Relaxed structures: TaMoSiC3

In TaMoSiC3, one C atom in 12 (next to 3 Mo and 1 Ta) was replaced by B, N or Ge. All runs used one cell of 24 atoms, in which the atoms and the lattice relaxed.

TaMoSiC3 (P3m1), relaxed in PBEsol:
{"group": "P3m1", "cell": {"a": 3.167, "c": 8.445}, "sites": [["C", "1a", 0, 0, 0.024], ["C", "1b", "1/3", "2/3", 0.3169], ["C", "1c", "2/3", "1/3", 0.6721], ["Mo", "1b", "1/3", "2/3", 0.5678], ["Si", "1a", 0, 0, 0.2532], ["Ta", "1c", "2/3", "1/3", 0.916]]}

TaMoSiC3 (P3m1), relaxed in r2SCAN+SOC:
{"group": "P3m1", "cell": {"a": 3.186, "c": 8.451}, "sites": [["C", "1a", 0, 0, 0.0235], ["C", "1b", "1/3", "2/3", 0.316], ["C", "1c", "2/3", "1/3", 0.6722], ["Mo", "1b", "1/3", "2/3", 0.5691], ["Si", "1a", 0, 0, 0.2525], ["Ta", "1c", "2/3", "1/3", 0.9167]]}

TaMoSiC3 (P3m1), relaxed in HSE06:
{"group": "P3m1", "cell": {"a": 3.172, "c": 8.441}, "sites": [["C", "1a", 0, 0, 0.0233], ["C", "1b", "1/3", "2/3", 0.6718], ["C", "1c", "2/3", "1/3", 0.3165], ["Mo", "1c", "2/3", "1/3", 0.5687], ["Si", "1a", 0, 0, 0.2533], ["Ta", "1b", "1/3", "2/3", 0.9163]]}

TaMoSiC3 (P3m1), relaxed in HSE12s:
{"group": "P3m1", "cell": {"a": 3.169, "c": 8.412}, "sites": [["C", "1a", 0, 0, 0.0234], ["C", "1b", "1/3", "2/3", 0.671], ["C", "1c", "2/3", "1/3", 0.3169], ["Mo", "1c", "2/3", "1/3", 0.5691], ["Si", "1a", 0, 0, 0.2532], ["Ta", "1b", "1/3", "2/3", 0.9165]]}

B substituting for C (next to 3 Mo and 1 Ta) in TaMoSiC3 (P3m1), 1 in 12, relaxed in r2SCAN:
{"group": "P3m1", "cell": {"a": 6.387, "c": 8.473}, "sites": [["B", "1a", 0, 0, 0.3488], ["C", "1b", "1/3", "2/3", 0.9728], ["C", "1c", "2/3", "1/3", 0.6859], ["C", "3d", 0.1656, 0.3312, 0.6837], ["C", "3d", 0.3302, 0.1651, 0.9768], ["C", "3d", 0.5071, 0.0142, 0.3223], ["Mo", "1c", "2/3", "1/3", 0.4352], ["Mo", "3d", 0.18, 0.36, 0.431], ["Si", "1b", "1/3", "2/3", 0.7433], ["Si", "3d", 0.3318, 0.1659, 0.7478], ["Ta", "1a", 0, 0, 0.0888], ["Ta", "3d", 0.0013, 0.5007, 0.0801]]}

B substituting for C (next to 3 Mo and 1 Ta) in TaMoSiC3 (P3m1), 1 in 12, relaxed in PBEsol:
{"group": "P3m1", "cell": {"a": 6.349, "c": 8.461}, "sites": [["B", "1a", 0, 0, 0.3522], ["C", "1b", "1/3", "2/3", 0.971], ["C", "1c", "2/3", "1/3", 0.686], ["C", "3d", 0.1654, 0.3307, 0.6823], ["C", "3d", 0.3286, 0.1643, 0.9766], ["C", "3d", 0.5079, 0.0159, 0.3218], ["Mo", "1c", "2/3", "1/3", 0.4371], ["Mo", "3d", 0.181, 0.3619, 0.4319], ["Si", "1b", "1/3", "2/3", 0.7415], ["Si", "3d", 0.3319, 0.166, 0.7473], ["Ta", "1a", 0, 0, 0.0919], ["Ta", "3d", 0.0016, 0.5008, 0.0802]]}

B substituting for C (next to 3 Mo and 1 Ta) in TaMoSiC3 (P3m1), 1 in 12, relaxed in r2SCAN+SOC:
{"group": "P3m1", "cell": {"a": 6.385, "c": 8.473}, "sites": [["B", "1a", 0, 0, 0.3487], ["C", "1b", "1/3", "2/3", 0.9724], ["C", "1c", "2/3", "1/3", 0.6861], ["C", "3d", 0.1655, 0.331, 0.6836], ["C", "3d", 0.3304, 0.1652, 0.9769], ["C", "3d", 0.5073, 0.0147, 0.3223], ["Mo", "1c", "2/3", "1/3", 0.4356], ["Mo", "3d", 0.1801, 0.3602, 0.4308], ["Si", "1b", "1/3", "2/3", 0.743], ["Si", "3d", 0.3317, 0.1659, 0.7479], ["Ta", "1a", 0, 0, 0.0889], ["Ta", "3d", 0.0016, 0.5008, 0.0801]]}

B substituting for C (next to 3 Mo and 1 Ta) in TaMoSiC3 (P3m1), 1 in 12, relaxed in HSE06:
{"group": "P3m1", "cell": {"a": 6.36, "c": 8.46}, "sites": [["B", "1a", 0, 0, 0.3487], ["C", "1b", "1/3", "2/3", 0.9738], ["C", "1c", "2/3", "1/3", 0.6852], ["C", "3d", 0.1656, 0.3312, 0.6834], ["C", "3d", 0.3305, 0.1652, 0.977], ["C", "3d", 0.5073, 0.0146, 0.323], ["Mo", "1c", "2/3", "1/3", 0.4358], ["Mo", "3d", 0.1806, 0.3612, 0.4313], ["Si", "1b", "1/3", "2/3", 0.7423], ["Si", "3d", 0.3318, 0.1659, 0.7465], ["Ta", "1a", 0, 0, 0.0883], ["Ta", "3d", 0.0009, 0.5005, 0.0807]]}

B substituting for C (next to 3 Mo and 1 Ta) in TaMoSiC3 (P3m1), 1 in 12, relaxed in HSE12s:
{"group": "P3m1", "cell": {"a": 6.355, "c": 8.435}, "sites": [["B", "1a", 0, 0, 0.3483], ["C", "1b", "1/3", "2/3", 0.9736], ["C", "1c", "2/3", "1/3", 0.6847], ["C", "3d", 0.1657, 0.3313, 0.6832], ["C", "3d", 0.3312, 0.1656, 0.977], ["C", "3d", 0.5071, 0.0141, 0.324], ["Mo", "1c", "2/3", "1/3", 0.4355], ["Mo", "3d", 0.18, 0.36, 0.4309], ["Si", "1b", "1/3", "2/3", 0.7427], ["Si", "3d", 0.3318, 0.1659, 0.7466], ["Ta", "1a", 0, 0, 0.0871], ["Ta", "3d", 0.0013, 0.5007, 0.0809]]}

N substituting for C (next to 3 Mo and 1 Ta) in TaMoSiC3 (P3m1), 1 in 12, relaxed in r2SCAN:
{"group": "P3m1", "cell": {"a": 6.35, "c": 8.466}, "sites": [["C", "1b", "1/3", "2/3", 0.9759], ["C", "1c", "2/3", "1/3", 0.6845], ["C", "3d", 0.0015, 0.5007, 0.3306], ["C", "3d", 0.1671, 0.3341, 0.6844], ["C", "3d", 0.3357, 0.1679, 0.9766], ["Mo", "1c", "2/3", "1/3", 0.4315], ["Mo", "3d", 0.161, 0.322, 0.4312], ["N", "1a", 0, 0, 0.3133], ["Si", "1b", "1/3", "2/3", 0.7473], ["Si", "3d", 0.3335, 0.1668, 0.747], ["Ta", "1a", 0, 0, 0.081], ["Ta", "3d", 0.0022, 0.5011, 0.0858]]}

N substituting for C (next to 3 Mo and 1 Ta) in TaMoSiC3 (P3m1), 1 in 12, relaxed in PBEsol:
{"group": "P3m1", "cell": {"a": 6.314, "c": 8.452}, "sites": [["C", "1b", "1/3", "2/3", 0.9756], ["C", "1c", "2/3", "1/3", 0.6836], ["C", "3d", 0.0024, 0.5012, 0.3309], ["C", "3d", 0.167, 0.334, 0.6834], ["C", "3d", 0.336, 0.168, 0.9762], ["Mo", "1c", "2/3", "1/3", 0.4326], ["Mo", "3d", 0.1608, 0.3216, 0.4321], ["N", "1a", 0, 0, 0.3138], ["Si", "1b", "1/3", "2/3", 0.7467], ["Si", "3d", 0.3333, 0.1667, 0.7464], ["Ta", "1a", 0, 0, 0.0813], ["Ta", "3d", 0.0022, 0.5011, 0.0865]]}

N substituting for C (next to 3 Mo and 1 Ta) in TaMoSiC3 (P3m1), 1 in 12, relaxed in r2SCAN+SOC:
{"group": "P3m1", "cell": {"a": 6.348, "c": 8.467}, "sites": [["C", "1b", "1/3", "2/3", 0.9758], ["C", "1c", "2/3", "1/3", 0.6846], ["C", "3d", 0.0014, 0.5007, 0.3306], ["C", "3d", 0.167, 0.334, 0.6843], ["C", "3d", 0.3358, 0.1679, 0.9767], ["Mo", "1c", "2/3", "1/3", 0.4316], ["Mo", "3d", 0.161, 0.322, 0.4312], ["N", "1a", 0, 0, 0.3131], ["Si", "1b", "1/3", "2/3", 0.7472], ["Si", "3d", 0.3335, 0.1668, 0.747], ["Ta", "1a", 0, 0, 0.0809], ["Ta", "3d", 0.0023, 0.5012, 0.0858]]}

N substituting for C (next to 3 Mo and 1 Ta) in TaMoSiC3 (P3m1), 1 in 12, relaxed in HSE06:
{"group": "P3m1", "cell": {"a": 6.321, "c": 8.451}, "sites": [["C", "1b", "1/3", "2/3", 0.9759], ["C", "1c", "2/3", "1/3", 0.6843], ["C", "3d", 0.0011, 0.5006, 0.3317], ["C", "3d", 0.1671, 0.3341, 0.6836], ["C", "3d", 0.3369, 0.1684, 0.9768], ["Mo", "1c", "2/3", "1/3", 0.4324], ["Mo", "3d", 0.16, 0.3201, 0.4314], ["N", "1a", 0, 0, 0.3115], ["Si", "1b", "1/3", "2/3", 0.7467], ["Si", "3d", 0.3335, 0.1667, 0.7461], ["Ta", "1a", 0, 0, 0.0799], ["Ta", "3d", 0.0026, 0.5013, 0.0868]]}

N substituting for C (next to 3 Mo and 1 Ta) in TaMoSiC3 (P3m1), 1 in 12, relaxed in HSE12s:
{"group": "P3m1", "cell": {"a": 6.318, "c": 8.418}, "sites": [["C", "1b", "1/3", "2/3", 0.9757], ["C", "1c", "2/3", "1/3", 0.684], ["C", "3d", 0.0014, 0.5007, 0.3329], ["C", "3d", 0.1671, 0.3341, 0.6832], ["C", "3d", 0.3372, 0.1686, 0.9767], ["Mo", "1c", "2/3", "1/3", 0.4315], ["Mo", "3d", 0.1596, 0.3192, 0.4311], ["N", "1a", 0, 0, 0.3117], ["Si", "1b", "1/3", "2/3", 0.7468], ["Si", "3d", 0.3337, 0.1669, 0.7463], ["Ta", "1a", 0, 0, 0.0794], ["Ta", "3d", 0.0029, 0.5015, 0.0868]]}

Ge substituting for C (next to 3 Mo and 1 Ta) in TaMoSiC3 (P3m1), 1 in 12, relaxed in r2SCAN:
{"group": "P3m1", "cell": {"a": 6.456, "c": 8.633}, "sites": [["C", "1b", "1/3", "2/3", 0.9857], ["C", "1c", "2/3", "1/3", 0.6788], ["C", "3d", 0.1659, 0.3318, 0.6911], ["C", "3d", 0.3539, 0.177, 0.9705], ["C", "3d", 0.5068, 0.0136, 0.3289], ["Ge", "1a", 0, 0, 0.3105], ["Mo", "1c", "2/3", "1/3", 0.4228], ["Mo", "3d", 0.1987, 0.3973, 0.4495], ["Si", "1b", "1/3", "2/3", 0.7509], ["Si", "3d", 0.3387, 0.1694, 0.7461], ["Ta", "1a", 0, 0, 0.0283], ["Ta", "3d", 0.501, 0.0021, 0.0882]]}

Ge substituting for C (next to 3 Mo and 1 Ta) in TaMoSiC3 (P3m1), 1 in 12, relaxed in PBEsol:
{"group": "P3m1", "cell": {"a": 6.406, "c": 8.628}, "sites": [["C", "1b", "1/3", "2/3", 0.9832], ["C", "1c", "2/3", "1/3", 0.6798], ["C", "3d", 0.1657, 0.3314, 0.6907], ["C", "3d", 0.3584, 0.1792, 0.9709], ["C", "3d", 0.5073, 0.0146, 0.3304], ["Ge", "1a", 0, 0, 0.3038], ["Mo", "1c", "2/3", "1/3", 0.4286], ["Mo", "3d", 0.1969, 0.3938, 0.4501], ["Si", "1b", "1/3", "2/3", 0.7502], ["Si", "3d", 0.3385, 0.1692, 0.7458], ["Ta", "1a", 0, 0, 0.0212], ["Ta", "3d", 0.0001, 0.5, 0.09]]}

Ge substituting for C (next to 3 Mo and 1 Ta) in TaMoSiC3 (P3m1), 1 in 12, relaxed in r2SCAN+SOC:
{"group": "P3m1", "cell": {"a": 6.454, "c": 8.633}, "sites": [["C", "1b", "1/3", "2/3", 0.9858], ["C", "1c", "2/3", "1/3", 0.6787], ["C", "3d", 0.1659, 0.3319, 0.6911], ["C", "3d", 0.3537, 0.1769, 0.9704], ["C", "3d", 0.5067, 0.0135, 0.3287], ["Ge", "1a", 0, 0, 0.3107], ["Mo", "1c", "2/3", "1/3", 0.4225], ["Mo", "3d", 0.1986, 0.3972, 0.4496], ["Si", "1b", "1/3", "2/3", 0.7512], ["Si", "3d", 0.3388, 0.1694, 0.7461], ["Ta", "1a", 0, 0, 0.0285], ["Ta", "3d", 0.5011, 0.0022, 0.0882]]}

Ge substituting for C (next to 3 Mo and 1 Ta) in TaMoSiC3 (P3m1), 1 in 12, relaxed in HSE06:
{"group": "P3m1", "cell": {"a": 6.431, "c": 8.623}, "sites": [["C", "1b", "1/3", "2/3", 0.9875], ["C", "1c", "2/3", "1/3", 0.6784], ["C", "3d", 0.166, 0.3321, 0.691], ["C", "3d", 0.3556, 0.1778, 0.9706], ["C", "3d", 0.5067, 0.0133, 0.3302], ["Ge", "1a", 0, 0, 0.3078], ["Mo", "1c", "2/3", "1/3", 0.4211], ["Mo", "3d", 0.1991, 0.3983, 0.4505], ["Si", "1b", "1/3", "2/3", 0.7497], ["Si", "3d", 0.3397, 0.1699, 0.745], ["Ta", "1a", 0, 0, 0.0252], ["Ta", "3d", 0.5011, 0.0023, 0.0895]]}

Ge substituting for C (next to 3 Mo and 1 Ta) in TaMoSiC3 (P3m1), 1 in 12, relaxed in HSE12s:
{"group": "P3m1", "cell": {"a": 6.425, "c": 8.601}, "sites": [["C", "1b", "1/3", "2/3", 0.9875], ["C", "1c", "2/3", "1/3", 0.6778], ["C", "3d", 0.1661, 0.3322, 0.6909], ["C", "3d", 0.3553, 0.1776, 0.9704], ["C", "3d", 0.5065, 0.0129, 0.3305], ["Ge", "1a", 0, 0, 0.3083], ["Mo", "1c", "2/3", "1/3", 0.4202], ["Mo", "3d", 0.1996, 0.3991, 0.4507], ["Si", "1b", "1/3", "2/3", 0.7505], ["Si", "3d", 0.3399, 0.1699, 0.7451], ["Ta", "1a", 0, 0, 0.025], ["Ta", "3d", 0.5013, 0.0026, 0.0893]]}
